Relaxed structures: Mg2SiO4

In Mg2SiO4, one Si atom in 6 was replaced by Mo or Ru. All runs used one cell of 42 atoms, in which the atoms and the lattice relaxed.

Mg2SiO4 (Cmc21), relaxed in r2SCAN+D3(BJ)-ATM:
{"group": "Cmc2_1", "cell": {"a": 2.757, "b": 9.346, "c": 9.342}, "sites": [["Mg", "4a", 0, 0.1095, 0.5007], ["Mg", "4a", 0, 0.3615, 0.3313], ["O", "4a", 0, 0.006, 0.247], ["O", "4a", 0, 0.2482, 0.139], ["O", "4a", 0, 0.2945, 0.8584], ["O", "4a", 0, 0.4548, 0.5224], ["Si", "4a", 0, 0.3729, 0.6859]]}

Mo substituting for Si in Mg2SiO4 (Cmc21), 1 in 6, spin-polarized, relaxed in HSE06:
42
Lattice="4.2108 -4.726 -0.0383 -4.2108 -4.726 -0.0383 0 -0.076 -9.4566" pbc="T T T"
Mg -0.031 -8.44 -9.503
Mg -1.373 -3.714 -9.464
Mg 1.404 -3.896 -9.249
O -1.402 -7.564 -8.168
O 1.404 -7.542 -8.148
O -0.001 -2.838 -8.13
Mg -0.009 -6.104 -7.897
Mg 2.816 -6.104 -7.897
Mg -2.807 -6.091 -7.836
O 1.404 -4.717 -7.16
O -0.007 -9.444 -7.118
O -1.397 -4.718 -7.08
Si -2.807 -3.562 -6.512
Si -0.008 -3.579 -6.519
Si 2.815 -3.579 -6.519
O -0.012 -7.185 -6.118
O -1.391 -2.459 -6.08
O 1.404 -2.478 -6.109
O 0.012 -4.356 -5.008
O 2.795 -4.356 -5.008
O -2.807 -4.344 -4.98
Mg -1.389 -5.78 -4.801
Mg -0.015 -1.054 -4.763
Mg 1.404 -5.762 -4.716
O 1.404 -2.072 -3.552
O 0.017 -6.694 -3.473
O -1.42 -1.968 -3.435
Mg -2.807 -3.423 -3.177
Mg -0.012 -3.439 -3.205
Mg 2.819 -3.439 -3.205
O -1.273 -4.795 -2.429
O 1.404 -4.822 -2.411
O 4.081 -4.795 -2.429
Mo -2.807 -5.965 -1.757
Si 0.056 -5.929 -1.826
Si 2.751 -5.929 -1.826
O -1.196 -7.117 -1.364
O 1.404 -7.049 -1.399
O -0.208 -2.391 -1.326
O 0.004 -5.147 -0.263
O 2.804 -5.147 -0.263
O -2.807 -5.038 -0.081

Mo substituting for Si in Mg2SiO4 (Cmc21), 1 in 6, spin-polarized, relaxed in PBEsol:
42
Lattice="4.2282 -4.7335 -0.0385 -4.2282 -4.7335 -0.0385 0 -0.0763 -9.4746" pbc="T T T"
Mg -0.025 -8.456 -9.521
Mg -1.385 -3.722 -9.483
Mg 1.409 -3.872 -9.316
O -1.407 -7.574 -8.188
O 1.409 -7.553 -8.167
O -0.002 -2.84 -8.15
Mg -2.819 -6.102 -7.853
Mg -0.007 -6.106 -7.915
Mg 2.826 -6.106 -7.915
O 1.409 -4.726 -7.165
O -0.006 -9.462 -7.131
O -1.403 -4.728 -7.093
Si -2.819 -3.566 -6.521
Si -0.005 -3.583 -6.53
Si 2.824 -3.583 -6.53
O -0.012 -7.183 -6.124
O 1.409 -2.469 -6.115
O -1.398 -2.449 -6.085
O -2.819 -4.35 -4.983
O 0.012 -4.364 -5.011
O 2.807 -4.364 -5.011
Mg -1.395 -5.795 -4.821
Mg 1.409 -5.789 -4.751
Mg -0.014 -1.062 -4.782
O 1.409 -2.076 -3.566
O 0.017 -6.708 -3.479
O -1.426 -1.974 -3.44
Mg -2.819 -3.442 -3.172
Mg -0.01 -3.447 -3.211
Mg 2.829 -3.447 -3.211
O -1.282 -4.805 -2.428
O 1.409 -4.822 -2.408
O 4.101 -4.805 -2.428
Mo -2.819 -5.985 -1.762
Si 0.056 -5.939 -1.827
Si 2.763 -5.939 -1.827
O -1.205 -7.137 -1.361
O 1.409 -7.071 -1.392
O -0.205 -2.403 -1.323
O 0.002 -5.152 -0.259
O 2.817 -5.152 -0.259
O -2.819 -5.05 -0.079

Mo substituting for Si in Mg2SiO4 (Cmc21), 1 in 6, spin-polarized, relaxed in r2SCAN:
42
Lattice="4.2195 -4.7254 -0.0389 -4.2195 -4.7254 -0.0389 0 -0.077 -9.468" pbc="T T T"
Mg -0.028 -8.437 -9.513
Mg -1.379 -3.711 -9.474
Mg 1.406 -3.883 -9.279
O -1.405 -7.559 -8.179
O 1.406 -7.537 -8.158
O -0.002 -2.834 -8.14
Mg -0.009 -6.097 -7.908
Mg 2.822 -6.097 -7.908
Mg -2.813 -6.089 -7.844
O 1.406 -4.719 -7.168
O -0.007 -9.444 -7.128
O -1.4 -4.719 -7.09
Si -2.813 -3.559 -6.518
Si -0.007 -3.576 -6.525
Si 2.82 -3.576 -6.525
O -0.012 -7.175 -6.123
O -1.395 -2.45 -6.084
O 1.406 -2.471 -6.114
O 0.013 -4.356 -5.014
O 2.8 -4.356 -5.014
O -2.813 -4.343 -4.985
Mg -1.391 -5.785 -4.812
Mg -0.015 -1.059 -4.773
Mg 1.407 -5.775 -4.739
O 1.406 -2.077 -3.563
O 0.017 -6.698 -3.479
O -1.424 -1.973 -3.44
Mg -2.813 -3.433 -3.176
Mg -0.011 -3.443 -3.21
Mg 2.824 -3.443 -3.21
O -1.274 -4.795 -2.435
O 1.406 -4.819 -2.412
O 4.087 -4.795 -2.435
Mo -2.813 -5.973 -1.756
Si 0.057 -5.931 -1.828
Si 2.756 -5.931 -1.828
O -1.193 -7.127 -1.364
O 1.406 -7.054 -1.397
O -0.214 -2.402 -1.325
O 0.003 -5.145 -0.263
O 2.81 -5.145 -0.263
O -2.813 -5.035 -0.074

Mo substituting for Si in Mg2SiO4 (Cmc21), 1 in 6, spin-polarized, relaxed in r2SCAN+D3(BJ)-ATM:
42
Lattice="4.2089 -4.7101 -0.0379 -4.2089 -4.7101 -0.0379 0 -0.0749 -9.4432" pbc="T T T"
Mg -0.026 -8.405 -9.487
Mg -1.377 -3.695 -9.45
Mg 1.403 -3.86 -9.271
O -1.401 -7.531 -8.157
O 1.403 -7.509 -8.136
O -0.002 -2.821 -8.119
Mg -0.008 -6.072 -7.887
Mg 2.814 -6.072 -7.887
Mg -2.806 -6.067 -7.822
O -0.006 -9.411 -7.107
O -1.396 -4.701 -7.07
O 1.403 -4.701 -7.145
Si -0.006 -3.562 -6.507
Si 2.812 -3.562 -6.507
Si -2.806 -3.545 -6.5
O -0.011 -7.145 -6.102
O 1.403 -2.455 -6.094
O -1.392 -2.435 -6.064
O -2.806 -4.328 -4.969
O 0.013 -4.341 -4.998
O 2.793 -4.341 -4.998
Mg -1.388 -5.769 -4.802
Mg -0.015 -1.059 -4.764
Mg 1.403 -5.764 -4.738
O 1.403 -2.071 -3.555
O 0.018 -6.678 -3.468
O -1.421 -1.967 -3.43
Mg -2.806 -3.425 -3.165
Mg -0.01 -3.433 -3.202
Mg 2.816 -3.433 -3.202
O -1.272 -4.779 -2.426
O 1.403 -4.801 -2.4
O 4.078 -4.779 -2.426
Si 0.056 -5.913 -1.822
Si 2.749 -5.913 -1.822
Mo -2.806 -5.955 -1.749
O -1.191 -7.111 -1.356
O 1.403 -7.037 -1.389
O -0.212 -2.401 -1.319
O 0.002 -5.13 -0.259
O 2.804 -5.13 -0.259
O -2.806 -5.019 -0.07

Ru substituting for Si in Mg2SiO4 (Cmc21), 1 in 6, spin-polarized, relaxed in HSE06:
42
Lattice="4.1974 -4.7107 -0.0302 -4.1974 -4.7107 -0.0302 0 -0.0601 -9.4312" pbc="T T T"
Mg -0.033 -8.408 -9.467
Mg -1.366 -3.698 -9.437
Mg 1.399 -3.819 -9.31
O -1.401 -7.528 -8.133
O 1.399 -7.52 -8.119
O 0.001 -2.817 -8.103
Mg -0.003 -6.069 -7.87
Mg 2.801 -6.069 -7.87
Mg -2.798 -6.063 -7.816
O -0.007 -9.407 -7.084
O -1.392 -4.696 -7.054
O 1.399 -4.687 -7.113
Si -0.002 -3.559 -6.496
Si 2.801 -3.559 -6.496
Si -2.798 -3.541 -6.484
O -0.01 -7.147 -6.088
O -1.389 -2.436 -6.058
O 1.399 -2.444 -6.074
O -2.798 -4.325 -4.956
O 0.011 -4.325 -4.977
O 2.787 -4.325 -4.977
Mg -1.379 -5.759 -4.797
Mg -0.02 -1.048 -4.767
Mg 1.399 -5.739 -4.686
O 1.399 -2.033 -3.518
O 0.014 -6.671 -3.447
O -1.414 -1.96 -3.417
Mg -0.012 -3.416 -3.175
Mg 2.81 -3.416 -3.175
Mg -2.798 -3.426 -3.148
O -1.275 -4.777 -2.396
O 1.399 -4.797 -2.386
O 4.073 -4.777 -2.396
Ru -2.798 -5.921 -1.776
Si 0.041 -5.913 -1.805
Si 2.757 -5.913 -1.805
O 1.399 -7.036 -1.377
O -1.226 -7.095 -1.346
O -0.173 -2.384 -1.316
O 0.005 -5.134 -0.247
O 2.793 -5.134 -0.247
O -2.798 -5.042 -0.112

Ru substituting for Si in Mg2SiO4 (Cmc21), 1 in 6, spin-polarized, relaxed in PBEsol:
42
Lattice="4.2154 -4.7165 -0.0314 -4.2154 -4.7165 -0.0314 0 -0.0624 -9.4547" pbc="T T T"
Mg -0.028 -8.424 -9.488
Mg -1.377 -3.707 -9.457
Mg 1.405 -3.786 -9.407
O -1.407 -7.539 -8.16
O 1.405 -7.531 -8.144
O 0.002 -2.822 -8.129
Mg -0.001 -6.071 -7.894
Mg 2.811 -6.071 -7.894
Mg -2.81 -6.075 -7.837
O -0.006 -9.425 -7.1
O -1.399 -4.708 -7.069
O 1.405 -4.702 -7.114
Si 0.001 -3.565 -6.511
Si 2.809 -3.565 -6.511
Si -2.81 -3.545 -6.497
O -0.009 -7.144 -6.1
O -1.396 -2.428 -6.068
O 1.405 -2.437 -6.083
O -2.81 -4.33 -4.961
O 0.01 -4.331 -4.982
O 2.8 -4.331 -4.982
Mg -1.385 -5.772 -4.821
Mg -0.02 -1.056 -4.789
Mg 1.405 -5.764 -4.729
O 0.016 -6.681 -3.456
O 1.405 -2.036 -3.538
O -1.421 -1.965 -3.425
Mg -0.01 -3.422 -3.185
Mg 2.82 -3.422 -3.185
Mg -2.81 -3.445 -3.144
O -1.278 -4.784 -2.397
O 1.405 -4.792 -2.381
O 4.089 -4.784 -2.397
Ru -2.81 -5.934 -1.786
Si 0.04 -5.922 -1.807
Si 2.77 -5.922 -1.807
O 1.405 -7.057 -1.372
O -1.232 -7.113 -1.345
O -0.173 -2.397 -1.314
O 0.005 -5.138 -0.245
O 2.806 -5.138 -0.245
O -2.81 -5.054 -0.107

Ru substituting for Si in Mg2SiO4 (Cmc21), 1 in 6, spin-polarized, relaxed in r2SCAN:
42
Lattice="4.2071 -4.7094 -0.0312 -4.2071 -4.7094 -0.0312 0 -0.0621 -9.4438" pbc="T T T"
Mg -0.031 -8.406 -9.477
Mg 1.402 -3.8 -9.356
Mg -1.371 -3.696 -9.446
O -1.404 -7.524 -8.146
O 1.402 -7.515 -8.131
O 0.002 -2.814 -8.115
Mg -0.002 -6.062 -7.883
Mg 2.807 -6.062 -7.883
Mg -2.805 -6.061 -7.825
O -0.007 -9.408 -7.094
O -1.395 -4.698 -7.063
O 1.402 -4.69 -7.118
Si -0.001 -3.558 -6.504
Si 2.806 -3.558 -6.504
Si -2.805 -3.537 -6.49
O -0.009 -7.137 -6.095
O -1.393 -2.428 -6.063
O 1.402 -2.437 -6.079
O -2.805 -4.324 -4.961
O 0.012 -4.324 -4.983
O 2.793 -4.324 -4.983
Mg -1.381 -5.763 -4.81
Mg -0.021 -1.053 -4.779
Mg 1.402 -5.75 -4.71
O 0.016 -6.674 -3.453
O 1.402 -2.039 -3.532
O -1.418 -1.964 -3.422
Mg -0.011 -3.419 -3.182
Mg 2.815 -3.419 -3.182
Mg -2.805 -3.436 -3.146
O -1.272 -4.776 -2.401
O 1.402 -4.792 -2.385
O 4.077 -4.776 -2.401
Ru -2.805 -5.925 -1.778
Si 0.042 -5.914 -1.807
Si 2.763 -5.914 -1.807
O 1.402 -7.041 -1.376
O -1.221 -7.105 -1.346
O -0.181 -2.396 -1.315
O 0.005 -5.132 -0.248
O 2.8 -5.132 -0.248
O -2.805 -5.039 -0.103

Ru substituting for Si in Mg2SiO4 (Cmc21), 1 in 6, spin-polarized, relaxed in r2SCAN+D3(BJ)-ATM:
42
Lattice="4.1964 -4.694 -0.0303 -4.1964 -4.694 -0.0303 0 -0.0602 -9.4201" pbc="T T T"
Mg -0.03 -8.375 -9.452
Mg 1.399 -3.775 -9.354
Mg -1.369 -3.681 -9.422
O -1.401 -7.497 -8.125
O 1.399 -7.487 -8.11
O 0.002 -2.803 -8.095
Mg -0.002 -6.038 -7.863
Mg 2.799 -6.038 -7.863
Mg -2.798 -6.04 -7.803
O -0.006 -9.375 -7.074
O 1.399 -4.675 -7.093
O -1.392 -4.681 -7.044
Si -2.798 -3.525 -6.473
Si 0 -3.544 -6.487
Si 2.797 -3.544 -6.487
O -0.008 -7.107 -6.075
O 1.399 -2.423 -6.061
O -1.391 -2.413 -6.045
O 0.011 -4.309 -4.967
O 2.786 -4.309 -4.967
O -2.798 -4.308 -4.945
Mg -1.378 -5.746 -4.799
Mg -0.021 -1.052 -4.769
Mg 1.399 -5.74 -4.713
O 1.399 -2.033 -3.525
O 0.016 -6.652 -3.443
O -1.415 -1.958 -3.413
Mg -0.01 -3.41 -3.174
Mg 2.808 -3.41 -3.174
Mg -2.798 -3.426 -3.136
O -1.269 -4.758 -2.393
O 1.399 -4.772 -2.372
O 4.067 -4.758 -2.393
Ru -2.798 -5.907 -1.772
Si 0.041 -5.895 -1.801
Si 2.756 -5.895 -1.801
O 1.399 -7.023 -1.368
O -1.22 -7.088 -1.339
O -0.179 -2.394 -1.308
O 0.004 -5.116 -0.244
O 2.794 -5.116 -0.244
O -2.798 -5.023 -0.099
